Relaxed structures from a DFT study of interstitial Mo in BeO (P63mc)

They can include metastable forms and reference structures, such as a clean host or a free molecule. Learned potentials proposed many of the starting structures, and made any amorphous part.

A periodic cell (Be112MoO112, charge -4), relaxed in r2SCAN:
225
Lattice="-1.3454 11.6517 -4.3705 -9.4179 6.991 4.3705 9.4179 -2.3303 8.741" pbc="T T T"
O -2.685 10.679 -2.772
O -1.33 8.501 -2.74
O -0.012 10.872 -2.726
Be -1.375 10.086 -2.205
Be -2.9 13.055 -1.904
Mo -4.592 14.405 -1.081
O 0.081 3.063 -0.663
O -1.331 5.486 -0.626
O -2.693 7.824 -0.606
O -5.494 12.341 -0.607
O -6.888 14.746 -0.567
O 0.011 7.759 -0.54
O -1.292 10.045 -0.545
O -4.035 10.096 -0.544
O 1.355 10.09 -0.536
O -2.483 12.268 -0.458
Be -1.213 3.928 -0.166
Be -0.007 1.546 0
Be 0.003 6.217 0.028
Be -2.675 6.277 -0.038
Be -1.327 8.532 -0.007
Be 1.348 8.54 0.005
Be -4.038 8.555 -0.016
Be -2.627 10.794 -0.013
Be -5.388 10.869 -0.024
Be 0.013 10.87 -0.012
Be -6.722 13.211 0.003
Be -8.138 15.542 -0.003
Be -9.447 17.868 -0.003
Be -3.682 13.053 0.19
Be -4.136 14.746 1.241
O -0.746 4.051 1.309
O -2.597 6.509 1.488
O 0.053 1.582 1.629
O 1.54 3.908 1.648
O -6.744 8.555 1.644
O -4.058 8.597 1.64
O -1.295 8.617 1.649
O 1.362 8.575 1.648
O -8.057 10.883 1.614
O -5.393 10.87 1.642
O 0.015 10.898 1.645
O 2.683 10.88 1.622
O -9.402 13.199 1.625
O 2.719 6.231 1.653
O -5.43 6.265 1.654
O 0.075 6.302 1.653
O 4.019 8.555 1.657
O -2.663 10.841 1.674
O -6.724 13.21 1.658
O -1.318 13.202 1.675
O -8.111 15.539 1.654
O -3.986 13.06 1.753
O -5.516 15.63 1.756
Be -1.897 3.427 1.942
Be 1.324 0.771 2.178
Be 0.199 3.111 2.167
Be 2.774 3.11 2.196
Be -4.019 5.243 2.226
Be 4.046 5.44 2.183
Be -1.466 5.523 2.216
Be 1.364 5.46 2.182
Be -5.382 7.773 2.18
Be 0.018 7.793 2.188
Be 2.695 7.779 2.177
Be -2.678 7.863 2.157
Be -6.721 10.101 2.171
Be -4.037 10.118 2.176
Be -1.322 10.115 2.19
Be 1.347 10.109 2.174
Be 4.023 10.092 2.161
Be -8.062 12.428 2.178
Be -5.365 12.428 2.196
Be -2.655 12.401 2.248
Be 0.01 12.44 2.187
Be -9.426 14.749 2.184
Be -6.748 14.767 2.215
Be -8.094 17.094 2.186
O -2.678 4.55 2.403
O 1.417 0.763 3.831
O 4.06 0.786 3.843
O 0.175 3.102 3.833
O 2.761 3.109 3.845
O 5.4 3.101 3.836
O 1.379 5.448 3.841
O 4.038 5.431 3.835
O -6.77 5.453 3.839
O -8.069 7.765 3.828
O -5.414 7.834 3.837
O -2.69 7.807 3.829
O 0.015 7.797 3.845
O 2.674 7.758 3.825
O 5.362 7.762 3.809
O -6.709 10.112 3.82
O -4.03 10.112 3.838
O -1.342 10.101 3.846
O 1.321 10.09 3.817
O 3.988 10.079 3.772
O -8.071 12.423 3.83
O -0.015 12.421 3.831
O -1.263 5.539 3.896
O -4.167 5.621 3.913
O -5.393 12.421 3.853
O -2.673 12.409 3.876
O -6.747 14.747 3.857
O -4.045 14.751 3.987
Be -1.374 3.787 4.264
Be 2.67 10.866 4.338
Be -5.352 15.512 4.348
Be -2.735 15.508 4.346
Be 4.039 -0.778 4.365
Be 5.399 1.549 4.376
Be 0.083 1.556 4.379
Be 2.719 1.561 4.365
Be 1.401 3.898 4.386
Be 4.063 3.885 4.38
Be -2.693 6.192 4.355
Be 0.026 6.227 4.388
Be 2.695 6.211 4.368
Be 5.37 6.224 4.365
Be -5.457 6.303 4.393
Be -4.036 8.55 4.359
Be -1.345 8.538 4.362
Be 1.341 8.546 4.366
Be 4.026 8.53 4.351
Be 6.714 8.54 4.417
Be -6.742 8.574 4.369
Be 5.367 10.81 4.356
Be -8.047 10.875 4.368
Be -5.368 10.883 4.37
Be -2.686 10.872 4.38
Be -0.008 10.874 4.368
Be -6.723 13.204 4.378
Be -4.04 13.242 4.35
Be -1.357 13.21 4.377
Be 1.331 13.197 4.373
Be -4.194 4.151 4.529
O 5.281 10.502 5.846
O 6.732 -0.771 6.024
O 5.396 1.55 6.02
O 2.697 1.563 6.007
O -1.31 3.886 5.997
O 1.367 3.878 6.037
O 4.045 3.871 6.022
O 6.728 3.881 5.991
O -2.704 6.218 6.038
O 0.015 6.212 6.048
O 2.677 6.175 6.019
O 5.352 6.17 6
O 3.97 8.425 5.984
O -4.031 8.543 6.023
O -1.351 8.532 6.023
O 1.321 8.517 6.02
O -6.712 8.556 6.023
O 2.593 10.817 5.969
O -5.321 10.872 6.023
O -2.685 10.861 6.031
O -0.039 10.858 6.019
O -4.045 13.186 6.043
O -1.406 13.206 6.023
O 1.149 13.208 6.008
O -2.687 15.544 6.032
O -5.428 6.259 6.059
Be 4.027 0.769 6.527
Be -0.037 3.109 6.545
Be 8.08 3.126 6.516
Be -1.365 5.387 6.521
Be 6.721 5.454 6.522
Be -2.691 7.75 6.548
Be 2.667 7.716 6.549
Be 5.4 7.765 6.524
Be 3.971 9.982 6.487
Be 2.481 12.398 6.503
Be -4.043 14.763 6.524
Be 6.734 0.771 6.583
Be 2.696 3.104 6.566
Be 5.392 3.109 6.562
Be 1.339 5.415 6.558
Be 4.034 5.422 6.558
Be -4.055 5.47 6.605
Be -0.01 7.744 6.555
Be -5.39 7.782 6.563
Be -4.014 10.089 6.556
Be -1.355 10.079 6.554
Be 1.31 10.068 6.55
Be -2.722 12.429 6.555
Be -0.094 12.422 6.56
Be -1.367 14.767 6.557
O 3.982 0.736 8.118
O 8.095 -1.565 8.172
O 6.752 0.786 8.241
O -0.001 3.099 8.211
O 2.693 3.097 8.21
O 5.392 3.129 8.177
O -1.354 5.43 8.199
O 1.345 5.419 8.204
O 4.033 5.433 8.204
O -4.036 5.461 8.238
O 2.671 7.729 8.197
O -2.685 7.766 8.206
O -0.008 7.756 8.204
O -1.355 10.086 8.203
O 1.306 10.078 8.195
O -2.709 12.423 8.203
O -0.062 12.416 8.202
O -1.349 14.748 8.19
Be 5.309 1.55 8.741
Be 1.335 3.87 8.74
Be -2.683 6.205 8.743
Be -0.011 6.186 8.716
Be 2.686 6.197 8.742
Be -1.347 8.534 8.735
Be 1.349 8.538 8.719
Be -2.69 10.876 8.734
Be -0.005 10.87 8.728
Be -1.371 13.209 8.742
Be 4.052 3.873 8.778
O 4.855 1.597 10.188
O 0.003 6.201 10.349
O 1.321 3.894 10.386
O -1.34 8.54 10.377
Be 2.673 3.115 10.916
Be -1.335 5.426 10.924
Be 1.34 5.436 10.919
Be 0.034 7.744 10.863

A periodic cell (Be112MoO112, charge -3, net moment 1 μB), relaxed in r2SCAN with forces of up to 0.17 eV/Å left:
225
Lattice="-1.3454 11.6517 -4.3705 -9.4179 6.991 4.3705 9.4179 -2.3303 8.741" pbc="T T T"
O -1.344 8.531 -2.736
O -2.679 10.828 -2.724
O -0.011 10.873 -2.715
Be -1.345 10.083 -2.189
Be -2.722 12.445 -2.157
Mo -4.528 14.365 -0.981
O 0.085 3.065 -0.661
O -1.333 5.471 -0.626
O -2.685 7.799 -0.592
O -5.437 12.327 -0.576
O -6.858 14.779 -0.576
O 0.009 7.745 -0.536
O -1.289 10.027 -0.539
O -4.023 10.072 -0.537
O 1.35 10.088 -0.523
O -2.511 12.22 -0.503
Be -1.208 3.904 -0.196
Be 0.002 1.548 -0.019
Be -0.004 6.201 0.023
Be -2.684 6.254 -0.046
Be -4.033 8.535 -0.004
Be -1.322 8.511 0.001
Be 1.345 8.533 0.015
Be -2.622 10.758 0.021
Be -5.379 10.851 -0.005
Be 0.012 10.87 -0.002
Be -6.681 13.237 0.01
Be -8.117 15.551 -0.001
Be -9.44 17.872 0.003
Be -3.689 12.976 0.233
O -1.033 3.888 1.315
Be -4.115 14.735 1.292
O -2.678 6.416 1.511
O 0.011 1.523 1.628
Be -2.56 3.582 1.582
O 1.416 3.887 1.633
O -6.732 8.543 1.646
O -4.052 8.575 1.648
O -8.047 10.885 1.618
O 2.681 10.872 1.629
O -9.401 13.207 1.625
O -5.394 6.229 1.657
O 0.022 6.232 1.663
O 2.7 6.213 1.662
O 1.349 8.549 1.658
O 4.021 8.548 1.674
O -1.31 8.568 1.654
O -2.658 10.826 1.68
O -5.385 10.856 1.654
O 0.009 10.882 1.651
O -6.713 13.215 1.665
O -1.336 13.199 1.662
O -8.111 15.542 1.661
O -3.984 13.039 1.786
O -5.524 15.643 1.799
Be 0.022 3.088 2.145
Be 1.342 0.776 2.181
Be 2.706 3.118 2.185
Be 1.34 5.436 2.19
Be 4.043 5.437 2.185
Be -5.377 7.758 2.187
Be -2.685 7.816 2.165
Be 0.01 7.755 2.2
Be 2.693 7.767 2.185
Be -6.716 10.094 2.174
Be -4.034 10.102 2.191
Be -1.32 10.086 2.2
Be 1.345 10.094 2.177
Be 4.028 10.089 2.164
Be -8.054 12.435 2.175
Be -5.367 12.42 2.218
Be -0.001 12.436 2.175
Be -9.422 14.753 2.184
Be -6.745 14.771 2.235
Be -8.087 17.092 2.201
Be -3.904 5.374 2.278
Be -1.433 5.428 2.281
Be -2.648 12.392 2.273
O -2.648 4.567 2.685
O 1.388 0.768 3.828
O 4.047 0.796 3.848
O 0.093 3.113 3.796
O 2.724 3.115 3.832
O 5.393 3.108 3.831
O 1.39 5.448 3.846
O 4.046 5.437 3.837
O -6.773 5.461 3.846
O -8.071 7.766 3.826
O -5.415 7.835 3.842
O -2.683 7.794 3.833
O 2.692 7.764 3.836
O 5.384 7.768 3.827
O -6.715 10.112 3.824
O -4.028 10.107 3.846
O 1.337 10.096 3.821
O 4.012 10.087 3.793
O -8.074 12.422 3.83
O -0.01 12.424 3.828
O 0.032 7.803 3.852
O -1.332 10.095 3.85
O -5.396 12.417 3.867
O -2.661 12.406 3.893
O -6.75 14.745 3.875
O -4.18 5.636 3.972
O -1.205 5.569 3.982
O -4.042 14.75 4.001
Be -1.391 3.854 4.333
Be 5.376 10.825 4.342
Be 2.679 10.87 4.338
Be -2.728 15.508 4.347
Be 4.036 -0.776 4.369
Be 0.022 1.57 4.355
Be 2.695 1.567 4.357
Be 5.394 1.556 4.365
Be 1.357 3.894 4.364
Be 4.045 3.888 4.362
Be -2.677 6.187 4.393
Be 2.705 6.212 4.371
Be 5.381 6.22 4.358
Be -5.467 6.311 4.423
Be 0.07 6.255 4.431
Be -4.031 8.544 4.367
Be -1.337 8.533 4.371
Be 4.036 8.533 4.354
Be 6.725 8.544 4.375
Be -6.741 8.576 4.366
Be 1.356 8.555 4.372
Be -8.051 10.875 4.36
Be -5.372 10.879 4.377
Be -2.68 10.865 4.387
Be 0.002 10.875 4.37
Be -6.728 13.201 4.387
Be -4.038 13.239 4.359
Be -1.345 13.211 4.385
Be 1.328 13.202 4.351
Be -5.351 15.513 4.354
Be -4.192 4.143 4.568
O 5.352 10.652 5.895
O 6.734 -0.774 6.021
O 2.684 1.566 5.997
O 5.386 1.552 6.007
O -1.304 3.903 6.041
O 1.357 3.879 6.024
O 4.039 3.883 6.003
O 6.733 3.888 5.982
O 2.697 6.192 6.024
O 5.379 6.2 6.004
O -4.035 8.547 6.027
O -1.339 8.54 6.029
O 1.347 8.536 6.026
O 4.012 8.471 5.996
O -6.73 8.562 6.02
O 2.646 10.835 5.975
O -5.36 10.87 6.027
O -2.683 10.863 6.034
O -0.01 10.871 6.019
O -1.361 13.206 6.031
O 1.276 13.21 5.993
O -2.675 15.539 6.04
O -2.698 6.228 6.065
O 0.044 6.233 6.079
O -5.439 6.271 6.079
O -4.036 13.182 6.051
Be 4.01 0.766 6.502
Be 6.736 0.772 6.536
Be 2.688 3.112 6.55
Be 5.386 3.122 6.522
Be 8.085 3.127 6.508
Be -1.351 5.407 6.546
Be 6.728 5.446 6.529
Be 5.388 7.756 6.546
Be 4.012 10.03 6.506
Be 2.628 12.419 6.488
Be -4.035 14.758 6.522
Be -0.036 3.111 6.555
Be 1.353 5.42 6.565
Be 4.041 5.429 6.555
Be -4.057 5.482 6.625
Be 2.688 7.738 6.553
Be -5.396 7.792 6.573
Be -2.686 7.761 6.557
Be 0.01 7.763 6.57
Be -4.028 10.095 6.554
Be -1.34 10.09 6.554
Be 1.343 10.089 6.554
Be -2.699 12.427 6.554
Be -0.023 12.432 6.552
Be -1.35 14.764 6.555
O 3.974 0.747 8.102
O 5.382 3.131 8.133
O 8.09 -1.562 8.172
O 6.741 0.779 8.185
O 0.008 3.097 8.218
O 2.699 3.101 8.199
O -1.344 5.437 8.215
O 1.355 5.419 8.21
O 4.041 5.428 8.204
O 2.685 7.734 8.2
O -2.682 7.776 8.211
O 0.006 7.77 8.214
O -1.339 10.096 8.201
O 1.34 10.095 8.197
O -2.694 12.428 8.203
O -0.037 12.43 8.197
O -1.353 14.756 8.206
O -4.036 5.469 8.257
Be 5.285 1.561 8.592
Be 1.344 3.87 8.741
Be -2.678 6.208 8.742
Be 0 6.193 8.72
Be 2.692 6.196 8.742
Be -1.337 8.544 8.73
Be 1.364 8.552 8.723
Be -2.684 10.879 8.721
Be 0.016 10.88 8.724
Be -1.356 13.206 8.734
Be 4.054 3.873 8.766
O 5.144 1.525 10.112
O 1.341 3.882 10.39
O 0.011 6.199 10.357
O -1.332 8.542 10.372
Be 2.703 3.115 10.925
Be -1.332 5.426 10.91
Be 1.351 5.43 10.915
Be 0.046 7.747 10.855

A periodic cell (Be112MoO112, charge -1, net moment 1 μB), relaxed in r2SCAN with forces of up to 0.10 eV/Å left:
225
Lattice="-1.3454 11.6517 -4.3705 -9.4179 6.991 4.3705 9.4179 -2.3303 8.741" pbc="T T T"
Mo -1.578 10.641 -2.85
O -1.276 8.379 -2.721
O -4.178 13.432 -2.72
Be -2.928 12.6 -2.123
Be -1.806 9.294 -1.399
O -0.01 3.103 -0.531
O -1.336 5.452 -0.535
O 0.038 7.735 -0.489
O -2.622 7.842 -0.548
O -4.071 10.094 -0.464
O 1.374 10.087 -0.535
O -5.391 12.434 -0.536
O -2.73 12.466 -0.496
O -6.7 14.756 -0.535
O -1.276 9.954 -0.115
Be -0.036 1.501 -0.035
Be -1.351 3.889 -0.003
Be -2.674 6.225 -0.013
Be 0.031 6.184 0.013
Be 1.376 8.544 0.014
Be -4.051 8.564 0.033
Be -5.407 10.882 -0.019
Be -2.687 10.879 0.011
Be 0.038 10.85 0.045
Be -6.725 13.203 -0.01
Be -4.071 13.227 0.025
Be -1.349 13.191 -0.004
Be -8.041 15.531 -0.024
Be -1.22 8.421 0.283
O -8.98 17.983 1.462
O -0.057 1.474 1.626
O 1.335 3.865 1.65
O -4.078 3.972 1.643
O -2.678 6.232 1.64
O 2.685 6.209 1.648
O -5.362 6.256 1.622
O -6.711 8.562 1.638
O 4.016 8.56 1.634
O -8.032 15.521 1.646
O -1.345 3.906 1.651
O 0.016 6.204 1.666
O -4.018 8.546 1.674
O 1.338 8.548 1.664
O -8.075 10.865 1.657
O -5.389 10.884 1.659
O -2.704 10.894 1.699
O 0.033 10.892 1.712
O 2.686 10.883 1.651
O -9.389 13.168 1.661
O -6.721 13.2 1.653
O -4.046 13.215 1.668
O -1.344 13.202 1.652
O -5.359 15.534 1.659
O -1.326 8.47 1.822
Be 1.417 0.733 2.19
Be -0.011 3.085 2.173
Be 2.698 3.117 2.189
Be -2.749 3.223 2.199
Be -1.332 5.445 2.192
Be 1.35 5.419 2.192
Be 4.037 5.447 2.188
Be -4.041 5.482 2.18
Be -5.382 7.785 2.189
Be 2.683 7.768 2.188
Be -6.723 10.103 2.183
Be -4.04 10.114 2.196
Be -1.34 10.11 2.203
Be 1.353 10.103 2.215
Be 4.027 10.111 2.188
Be -8.055 12.406 2.187
Be -5.383 12.426 2.19
Be -2.695 12.435 2.196
Be 0.006 12.435 2.199
Be -9.347 14.712 2.189
Be -6.701 14.75 2.183
Be -4.026 14.759 2.195
Be -7.954 17.082 2.168
Be 0.04 7.735 2.27
Be -2.704 7.75 2.254
O 1.353 0.749 3.844
O 4.036 0.777 3.835
O -0.001 3.091 3.822
O 2.687 3.104 3.838
O 5.375 3.116 3.83
O -6.566 5.413 3.759
O -1.333 5.438 3.84
O 1.337 5.421 3.837
O 4.023 5.439 3.826
O -3.985 5.451 3.831
O -8.052 7.801 3.773
O -5.375 7.778 3.841
O 2.623 7.755 3.813
O 5.24 7.772 3.772
O -6.723 10.107 3.835
O -4.04 10.103 3.849
O 3.998 10.138 3.827
O -8.059 12.411 3.843
O -5.378 12.431 3.839
O -2.694 12.438 3.841
O 0 12.441 3.839
O -6.713 14.752 3.838
O -4.028 14.763 3.843
O -2.692 3.139 3.853
O -2.703 7.764 3.88
O -0.004 7.75 3.883
O -1.352 10.105 3.858
O 1.334 10.101 3.856
Be -7.87 6.223 4.226
Be 4.049 -0.775 4.373
Be 2.691 1.55 4.372
Be 5.374 1.561 4.364
Be -4.027 3.899 4.378
Be -1.34 3.882 4.375
Be 1.342 3.873 4.367
Be 4.029 3.898 4.365
Be -5.312 6.219 4.376
Be -2.668 6.212 4.393
Be 0.004 6.201 4.395
Be 2.678 6.216 4.369
Be 5.377 6.263 4.358
Be -1.353 8.549 4.39
Be 1.322 8.546 4.405
Be -6.726 8.558 4.372
Be -4.043 8.555 4.389
Be 3.919 8.567 4.413
Be 6.341 8.718 4.408
Be -8.075 10.855 4.369
Be -5.383 10.881 4.375
Be -2.695 10.885 4.377
Be -0.008 10.885 4.381
Be 2.666 10.9 4.384
Be -6.718 13.2 4.375
Be -4.035 13.21 4.373
Be -1.345 13.209 4.369
Be -5.374 15.539 4.372
O 5.966 8.988 5.91
O 6.709 -0.758 6
O 2.689 1.558 6.019
O 5.367 1.56 6.011
O 6.717 3.847 5.999
O -1.337 3.879 6.024
O 1.338 3.878 6.016
O 4.021 3.882 6.013
O -5.249 6.217 6.026
O -2.652 6.212 6.036
O -0.009 6.205 6.035
O 2.653 6.209 6.016
O 5.32 6.154 5.992
O -6.698 8.596 6.026
O -4.032 8.56 6.031
O -1.375 8.552 6.034
O 1.239 8.55 6.038
O 3.72 8.632 5.968
O -5.383 10.891 6.022
O -2.7 10.886 6.026
O -0.024 10.886 6.023
O 2.622 10.937 6.022
O -4.043 13.213 6.012
O -1.346 13.197 5.993
O 1.334 13.227 6.002
O -2.685 15.537 6.031
Be 6.677 5.378 6.413
Be 6.714 0.79 6.547
Be 2.688 3.108 6.544
Be 5.363 3.106 6.539
Be 8.085 3.099 6.55
Be 3.998 5.45 6.545
Be 3.961 10.099 6.524
Be -2.69 12.449 6.545
Be -4.059 14.769 6.539
Be -1.288 14.761 6.537
Be 4.03 0.782 6.554
Be 0.003 3.101 6.554
Be -3.98 5.435 6.57
Be -1.332 5.428 6.569
Be 1.336 5.437 6.551
Be -5.364 7.771 6.551
Be -2.697 7.773 6.561
Be -0.043 7.769 6.567
Be 2.607 7.784 6.556
Be -4.041 10.112 6.553
Be -1.355 10.108 6.556
Be 1.317 10.105 6.554
Be 0 12.438 6.555
Be 2.674 12.459 6.552
Be 5.704 7.652 6.658
O 7.986 -1.459 8.136
O -1.014 14.657 8.061
O 4.027 0.805 8.2
O 6.701 0.842 8.189
O 0.004 3.111 8.2
O 2.7 3.121 8.188
O 5.39 3.154 8.188
O -4.022 5.436 8.213
O -1.345 5.434 8.213
O 1.345 5.447 8.194
O 4.041 5.455 8.202
O -2.699 7.775 8.208
O -0.022 7.766 8.216
O 2.658 7.767 8.216
O -1.347 10.099 8.208
O 1.347 10.086 8.21
O -2.685 12.447 8.193
O 0.046 12.383 8.201
Be 6.661 -0.694 8.745
Be 2.684 1.571 8.735
Be 5.363 1.6 8.735
Be 1.356 3.898 8.719
Be 4.039 3.914 8.724
Be -2.692 6.22 8.741
Be -0.003 6.215 8.737
Be 2.689 6.23 8.733
Be -1.353 8.547 8.744
Be 1.333 8.54 8.743
Be -2.691 10.88 8.71
Be 0.016 10.865 8.74
Be -1.311 13.232 8.688
Be -1.336 3.883 8.756
O 1.386 3.915 10.335
O -0.003 6.222 10.375
O -1.348 8.544 10.393
Be 2.727 3.118 10.882
Be -1.363 5.453 10.904
Be 1.353 5.455 10.888
Be -0.004 7.762 10.929

A periodic cell (Be112MoO112, charge +1, net moment 1 μB), relaxed in r2SCAN with forces of up to 0.10 eV/Å left:
225
Lattice="-1.3454 11.6517 -4.3705 -9.4179 6.991 4.3705 9.4179 -2.3303 8.741" pbc="T T T"
Mo -1.352 11.65 -3.743
O -1.345 8.559 -2.722
O -4.022 13.201 -2.719
O -2.701 10.871 -2.375
O 0.009 10.869 -2.375
Be -1.346 10.027 -1.977
Be -2.752 12.465 -1.975
O -0.001 3.197 -0.625
O -1.349 5.45 -0.543
O -2.689 7.769 -0.531
O 0 7.767 -0.53
O -4.07 10.079 -0.476
O 1.377 10.075 -0.476
O -5.379 12.43 -0.531
O -6.719 14.751 -0.544
O -1.346 10.058 -0.379
O -2.724 12.448 -0.376
Be -1.357 3.909 -0.001
Be -2.688 6.22 -0.004
Be 0.002 6.219 -0.001
Be -4.032 8.541 0.014
Be 1.347 8.536 0.018
Be -5.383 10.879 0.012
Be 2.69 10.875 0.012
Be -6.722 13.205 -0.007
Be -8.06 15.514 -0.005
Be -1.344 8.516 0.062
Be -2.711 10.861 0.06
Be 0.019 10.859 0.06
Be -4.06 13.223 0.058
O -4.027 3.881 1.646
O -1.337 3.881 1.646
O 1.338 3.88 1.647
O -5.349 6.217 1.615
O -2.681 6.209 1.649
O 2.688 6.211 1.649
O -6.679 8.572 1.579
O 4.004 8.552 1.616
O -8.055 10.901 1.613
O -9.419 13.214 1.642
O -6.731 13.215 1.644
O -8.075 15.544 1.64
O -5.388 15.542 1.645
O 0.004 6.207 1.651
O -4.026 8.536 1.662
O -1.344 8.518 1.693
O 1.337 8.533 1.666
O -5.384 10.887 1.661
O -2.7 10.867 1.7
O 0.007 10.865 1.699
O 2.689 10.882 1.66
O -4.059 13.221 1.689
O -1.345 13.218 1.701
O 0 1.564 1.996
Be -2.679 3.108 2.187
Be 0 3.117 2.238
Be 2.679 3.102 2.189
Be -4.008 5.433 2.179
Be -1.338 5.435 2.184
Be 1.343 5.433 2.185
Be 4.018 5.414 2.179
Be -5.356 7.77 2.169
Be -2.687 7.758 2.202
Be 0 7.755 2.203
Be 2.666 7.762 2.184
Be -6.713 10.119 2.168
Be -4.039 10.095 2.198
Be -1.346 10.088 2.204
Be 1.345 10.092 2.198
Be 4.014 10.107 2.168
Be -5.395 12.435 2.194
Be -2.7 12.427 2.189
Be 0.009 12.424 2.188
Be -8.067 12.454 2.177
Be -9.415 14.768 2.186
Be -6.733 14.764 2.176
Be -4.051 14.767 2.186
Be -8.065 17.083 2.234
Be 1.404 0.81 2.395
O -7.983 7.821 3.6
Be 6.623 8.485 3.644
O -6.651 5.393 3.745
Be -7.961 6.149 3.688
O 5.311 7.727 3.742
Be -9.419 8.676 3.691
O 4.035 0.777 3.84
O -2.688 3.112 3.842
O 2.688 3.107 3.844
O 5.378 3.109 3.829
O -4.025 5.439 3.829
O -1.344 5.441 3.837
O 1.349 5.44 3.837
O 4.032 5.429 3.828
O -5.382 7.763 3.825
O -2.695 7.763 3.846
O 0.002 7.761 3.847
O 2.686 7.767 3.832
O -6.733 10.101 3.825
O -4.048 10.091 3.845
O 1.353 10.091 3.844
O 4.039 10.096 3.823
O -8.07 12.437 3.829
O -5.395 12.423 3.836
O -2.703 12.418 3.83
O 0.012 12.417 3.829
O -6.732 14.753 3.825
O -4.048 14.761 3.837
O 0 3.152 3.901
O -1.347 10.09 3.85
O 1.377 0.794 3.994
Be -4.047 13.185 4.341
Be -1.345 13.164 4.317
Be 1.358 13.183 4.34
Be -5.408 15.545 4.339
Be 0 1.58 4.428
Be 2.713 1.567 4.428
Be 5.375 1.56 4.357
Be -4.032 3.885 4.364
Be -1.348 3.896 4.39
Be 1.35 3.895 4.39
Be 4.033 3.883 4.364
Be -5.359 6.215 4.367
Be -2.685 6.214 4.367
Be 0.002 6.212 4.369
Be 2.69 6.214 4.363
Be 5.374 6.197 4.364
Be -4.035 8.541 4.369
Be -1.345 8.539 4.369
Be 1.344 8.54 4.369
Be 4.019 8.546 4.367
Be -6.698 8.562 4.366
Be -8.062 10.897 4.372
Be -5.386 10.873 4.37
Be -2.697 10.862 4.364
Be 0.004 10.861 4.363
Be 2.692 10.868 4.367
Be -6.731 13.208 4.368
O 5.381 1.566 6.01
O -1.354 3.892 6.043
O 1.355 3.891 6.043
O 4.043 3.891 6.014
O 6.725 3.899 6.009
O -5.392 6.212 6.01
O -2.694 6.216 6.017
O 0 6.214 6.024
O 2.695 6.218 6.014
O 5.386 6.226 6.007
O -6.743 8.535 6.023
O -4.048 8.54 6.014
O -1.347 8.543 6.016
O 1.349 8.544 6.015
O 4.048 8.544 6.008
O -5.395 10.863 6.019
O -2.7 10.861 6.014
O 0.006 10.863 6.013
O 2.704 10.865 6.015
O -1.345 13.149 5.951
O -4.05 13.174 5.988
O 1.361 13.175 5.987
O -2.72 15.521 6.008
O 2.713 1.566 6.057
Be -1.338 14.672 6.348
Be -4.152 14.693 6.449
Be 6.712 0.803 6.531
Be 5.385 3.116 6.543
Be 8.063 3.137 6.546
Be -4.047 5.441 6.537
Be -1.352 5.445 6.539
Be 1.353 5.446 6.538
Be 4.047 5.443 6.536
Be -2.698 7.774 6.535
Be 0.001 7.776 6.534
Be 2.699 7.775 6.536
Be -1.347 10.095 6.541
Be 1.352 10.095 6.544
Be -2.7 12.4 6.532
Be 0.01 12.4 6.533
Be 2.712 12.407 6.548
Be 4.047 0.78 6.562
Be 0 3.113 6.554
Be 2.707 3.114 6.555
Be 6.724 5.448 6.554
Be -5.388 7.761 6.556
Be 5.374 7.764 6.603
Be -4.046 10.089 6.55
Be 4.045 10.091 6.556
O 7.981 -1.49 7.968
O -1.339 14.648 7.97
O 4.054 0.77 8.205
O 6.73 0.786 8.191
O 0 3.111 8.22
O 2.705 3.105 8.204
O 5.391 3.106 8.193
O -4.044 5.441 8.182
O -1.348 5.446 8.207
O 1.352 5.446 8.204
O 4.049 5.435 8.181
O -2.697 7.783 8.179
O -0.001 7.784 8.188
O 2.693 7.782 8.181
O -1.347 10.11 8.19
O 1.348 10.107 8.191
O -2.695 12.426 8.189
O 0.006 12.425 8.19
Be 6.698 -0.755 8.734
Be 5.387 1.559 8.735
Be -1.365 3.88 8.678
Be 1.368 3.879 8.676
Be 4.061 3.891 8.708
Be -2.725 6.239 8.683
Be 0.003 6.242 8.67
Be 2.729 6.238 8.684
Be -1.361 8.565 8.701
Be 1.361 8.563 8.703
Be -2.697 10.874 8.729
Be 0.004 10.873 8.729
Be -1.345 13.168 8.731
O -2.735 6.247 10.318
O 1.378 3.867 10.363
O 0.002 6.254 10.359
O -1.364 8.574 10.351
Be -1.415 5.49 10.718
Be 1.418 5.48 10.72
Be 2.801 3.043 10.819
Be 0 7.896 10.818
